Relaxed structures: CrOCl

Sheets with different numbers of (001) layers were taken from layered CrOCl, stacked as in the bulk. Indices refer to the conventional cell of the ordered crystal (Pmmn). Each sheet stands free in vacuum, and its atoms and in-plane lattice relaxed.

CrOCl (Pmmn), spin-polarized, relaxed in r2SCAN+rVV10 (VASP):
{"group": "Pmmn", "origin": 2, "cell": {"a": 3.184, "b": 3.859, "c": 7.672}, "sites": [["Cl", "2b", 0.25, 0.75, 0.3298], ["Cr", "2a", 0.25, 0.25, 0.8902], ["O", "2b", 0.25, 0.75, 0.9457]]}
